Relaxed structures: LaSc3Al8

One point defect at a time was put into LaSc3Al8: Al vacancy (next to 6 Al, 2 La and 4 Sc); Sc vacancy (next to 12 Al, 1 La and 3 Sc); La-on-Sc antisite (next to 12 Al, 3 La and 1 Sc). The perfect cell has 36 atoms. Its lattice was held, and the atoms relaxed.

LaSc3Al8 (P3m1), relaxed in r2SCAN+D3(BJ)-ATM:
{"group": "P3m1", "cell": {"a": 5.423, "c": 8.912}, "sites": [["Al", "1b", "1/3", "2/3", 0.4371], ["Al", "1b", "1/3", "2/3", 0.9301], ["Al", "3d", 0.1625, 0.3249, 0.6752], ["Al", "3d", 0.5042, 0.0083, 0.1948], ["La", "1a", 0, 0, 0.9995], ["Sc", "1a", 0, 0, 0.3676], ["Sc", "1c", "2/3", "1/3", 0.4985], ["Sc", "1c", "2/3", "1/3", 0.8579]]}

A neutral Al vacancy (next to 6 Al, 2 La and 4 Sc) in LaSc3Al8 (P3m1), 36-atom cell, relaxed in r2SCAN:
35
Lattice="0 0 -8.9562 0 -9.4312 0 -8.1677 4.7156 0" pbc="T T T"
La -2.743 -4.778 -8.932
La -5.401 0.048 -8.932
Al -1.309 -7.088 -7.222
Al -5.395 -4.813 -7.175
Al -6.825 -2.358 -7.214
Al -4.036 -2.341 -7.217
Al -1.37 -2.342 -7.214
Al -8.158 -0.05 -7.217
Al -2.683 -0.038 -7.222
Al -6.697 2.363 -7.175
Sc -0.002 0.001 -5.658
Sc -2.684 -4.636 -5.621
Sc -5.495 -0.074 -5.621
Al -2.81 1.622 -5.129
Al -5.446 -3.147 -5.036
Al -8.165 1.574 -5.036
Sc -0.016 -6.278 -4.486
Sc -2.739 -1.562 -4.486
Sc -5.464 3.154 -4.507
Al -2.745 -6.246 -2.938
Al -6.859 -3.933 -2.909
Al -4.059 -3.943 -2.89
Al -1.407 -3.943 -2.891
Al -5.456 -1.525 -2.891
Al -0.023 -1.525 -2.909
Al -6.783 0.771 -2.89
Al -4.131 0.784 -2.938
Al -1.362 0.786 -2.944
Sc -5.476 3.161 -1.361
Sc -8.153 -1.554 -1.267
Sc -2.73 -1.594 -1.267
Al -2.698 1.558 -0.655
Al -0.011 -3.156 -0.613
Al -5.44 -3.128 -0.613
La -8.128 4.693 -0.006

A neutral Al vacancy (next to 6 Al, 2 La and 4 Sc) in LaSc3Al8 (P3m1), 36-atom cell, relaxed in PBEsol:
35
Lattice="0 0 -8.8934 0 -9.3923 0 -8.134 4.6962 0" pbc="T T T"
La -2.723 -4.749 -8.872
La -5.383 0.037 -8.872
La -8.099 4.676 -8.892
Al -1.314 -7.05 -7.178
Al -6.802 -2.352 -7.168
Al -4.015 -2.333 -7.172
Al -1.364 -2.325 -7.168
Al -8.121 -0.052 -7.172
Al -2.685 -0.033 -7.178
Al -5.352 -4.812 -7.134
Al -6.643 2.345 -7.134
Sc -2.669 -4.618 -5.588
Sc -5.469 -0.076 -5.588
Sc -0.001 0.001 -5.625
Al -2.834 1.636 -5.107
Al -5.423 -3.14 -5.004
Al -8.126 1.57 -5.004
Sc -0.016 -6.253 -4.454
Sc -2.726 -1.556 -4.454
Sc -5.445 3.144 -4.468
Al -2.731 -6.22 -2.909
Al -6.834 -3.919 -2.881
Al -4.041 -3.929 -2.864
Al -1.402 -3.927 -2.869
Al -5.434 -1.519 -2.869
Al -0.023 -1.514 -2.881
Al -6.752 0.767 -2.864
Al -4.113 0.778 -2.909
Al -1.359 0.785 -2.927
Sc -8.121 -1.551 -1.261
Sc -2.717 -1.584 -1.261
Sc -5.452 3.147 -1.341
Al -5.418 -3.122 -0.601
Al -0.005 -3.139 -0.601
Al -2.696 1.557 -0.632

A neutral Al vacancy (next to 6 Al, 2 La and 4 Sc) in LaSc3Al8 (P3m1), 36-atom cell, relaxed in r2SCAN+D3(BJ)-ATM:
35
Lattice="0 0 -8.9124 0 -9.3934 0 -8.1349 4.6967 0" pbc="T T T"
La -2.732 -4.762 -8.887
La -5.377 0.051 -8.887
Al -1.305 -7.059 -7.188
Al -6.798 -2.348 -7.181
Al -4.019 -2.332 -7.183
Al -1.365 -2.333 -7.181
Al -8.125 -0.05 -7.183
Al -2.674 -0.037 -7.188
Al -5.371 -4.797 -7.142
Al -6.667 2.353 -7.142
Sc -2.673 -4.619 -5.595
Sc -5.471 -0.072 -5.595
Sc -0.002 0.001 -5.631
Al -2.804 1.619 -5.107
Al -5.424 -3.135 -5.012
Al -8.132 1.568 -5.012
Sc -0.016 -6.253 -4.466
Sc -2.728 -1.556 -4.466
Sc -5.442 3.142 -4.485
Al -2.733 -6.221 -2.923
Al -6.832 -3.917 -2.894
Al -4.043 -3.927 -2.875
Al -1.402 -3.927 -2.876
Al -5.435 -1.519 -2.876
Al -0.024 -1.518 -2.894
Al -6.756 0.768 -2.875
Al -4.114 0.781 -2.923
Al -1.357 0.783 -2.932
Sc -2.719 -1.587 -1.256
Sc -8.12 -1.548 -1.256
Sc -5.454 3.149 -1.346
Al -5.418 -3.115 -0.608
Al -0.012 -3.144 -0.608
Al -2.687 1.551 -0.649
La -8.095 4.674 -0.005

A neutral Sc vacancy (next to 12 Al, 1 La and 3 Sc) in LaSc3Al8 (P3m1), 36-atom cell, relaxed in r2SCAN:
{"group": "P31m", "cell": {"a": 9.431, "c": 8.956}, "sites": [["Al", "3c", 0, 0.4955, 0.1924], ["Al", "3c", 0, 0.661, 0.4364], ["Al", "3c", 0, 0.6679, 0.9321], ["Al", "3c", 0, 0.8363, 0.6826], ["Al", "6d", 0.1647, 0.3382, 0.1944], ["Al", "6d", 0.1702, 0.6649, 0.6737], ["La", "1a", 0, 0, 0.0216], ["La", "2b", "1/3", "2/3", 0.9955], ["Sc", "2b", "1/3", "2/3", 0.3659], ["Sc", "3c", 0, 0.3232, 0.495], ["Sc", "3c", 0, 0.3308, 0.8556]]}

A neutral Sc vacancy (next to 12 Al, 1 La and 3 Sc) in LaSc3Al8 (P3m1), 36-atom cell, relaxed in PBEsol:
{"group": "P31m", "cell": {"a": 9.392, "c": 8.893}, "sites": [["Al", "3c", 0, 0.1633, 0.3173], ["Al", "3c", 0, 0.332, 0.0675], ["Al", "3c", 0, 0.3388, 0.5636], ["Al", "3c", 0, 0.5047, 0.8085], ["Al", "6d", 0.1644, 0.8263, 0.8062], ["Al", "6d", 0.1704, 0.5055, 0.3256], ["La", "1a", 0, 0, 0.9787], ["La", "2b", "1/3", "2/3", 0.0042], ["Sc", "2b", "1/3", "2/3", 0.6345], ["Sc", "3c", 0, 0.6692, 0.1444], ["Sc", "3c", 0, 0.6769, 0.5048]]}

A neutral Sc vacancy (next to 12 Al, 1 La and 3 Sc) in LaSc3Al8 (P3m1), 36-atom cell, relaxed in r2SCAN+D3(BJ)-ATM:
{"group": "P31m", "cell": {"a": 9.393, "c": 8.912}, "sites": [["Al", "3c", 0, 0.1636, 0.3176], ["Al", "3c", 0, 0.3321, 0.0679], ["Al", "3c", 0, 0.3388, 0.5637], ["Al", "3c", 0, 0.5046, 0.8077], ["Al", "6d", 0.1646, 0.8266, 0.8057], ["Al", "6d", 0.1702, 0.5053, 0.3263], ["La", "1a", 0, 0, 0.9784], ["La", "2b", "1/3", "2/3", 0.0045], ["Sc", "2b", "1/3", "2/3", 0.6341], ["Sc", "3c", 0, 0.6691, 0.1438], ["Sc", "3c", 0, 0.6769, 0.5051]]}

A neutral La-on-Sc antisite (next to 12 Al, 3 La and 1 Sc) in LaSc3Al8 (P3m1), 36-atom cell, relaxed in r2SCAN:
{"group": "P31m", "cell": {"a": 9.431, "c": 8.956}, "sites": [["Al", "3c", 0, 0.1638, 0.201], ["Al", "3c", 0, 0.3361, 0.436], ["Al", "3c", 0, 0.3425, 0.9304], ["Al", "3c", 0, 0.5047, 0.6744], ["Al", "6d", 0.1656, 0.8265, 0.6716], ["Al", "6d", 0.1702, 0.5058, 0.1944], ["La", "1a", 0, 0, 0.8669], ["La", "3c", 0, 0.6711, 0.9992], ["Sc", "1a", 0, 0, 0.4991], ["Sc", "2b", "1/3", "2/3", 0.4977], ["Sc", "2b", "1/3", "2/3", 0.8579], ["Sc", "3c", 0, 0.6673, 0.3687]]}

A neutral La-on-Sc antisite (next to 12 Al, 3 La and 1 Sc) in LaSc3Al8 (P3m1), 36-atom cell, relaxed in PBEsol:
{"group": "P31m", "cell": {"a": 9.392, "c": 8.893}, "sites": [["Al", "3c", 0, 0.4952, 0.325], ["Al", "3c", 0, 0.6583, 0.0691], ["Al", "3c", 0, 0.664, 0.5641], ["Al", "3c", 0, 0.8365, 0.8003], ["Al", "6d", 0.1651, 0.3387, 0.3276], ["Al", "6d", 0.1705, 0.6645, 0.8063], ["La", "1a", 0, 0, 0.1336], ["La", "3c", 0, 0.3292, 0.0005], ["Sc", "1a", 0, 0, 0.5012], ["Sc", "2b", "1/3", "2/3", 0.1418], ["Sc", "2b", "1/3", "2/3", 0.5019], ["Sc", "3c", 0, 0.3327, 0.6317]]}

A neutral La-on-Sc antisite (next to 12 Al, 3 La and 1 Sc) in LaSc3Al8 (P3m1), 36-atom cell, relaxed in r2SCAN+D3(BJ)-ATM:
{"group": "P31m", "cell": {"a": 9.393, "c": 8.912}, "sites": [["Al", "3c", 0, 0.4952, 0.3256], ["Al", "3c", 0, 0.6573, 0.0696], ["Al", "3c", 0, 0.6637, 0.5641], ["Al", "3c", 0, 0.8361, 0.7989], ["Al", "6d", 0.1657, 0.3392, 0.3283], ["Al", "6d", 0.1702, 0.6643, 0.8059], ["La", "1a", 0, 0, 0.1328], ["La", "3c", 0, 0.3284, 0.0009], ["Sc", "1a", 0, 0, 0.5007], ["Sc", "2b", "1/3", "2/3", 0.1415], ["Sc", "2b", "1/3", "2/3", 0.5024], ["Sc", "3c", 0, 0.3326, 0.6313]]}
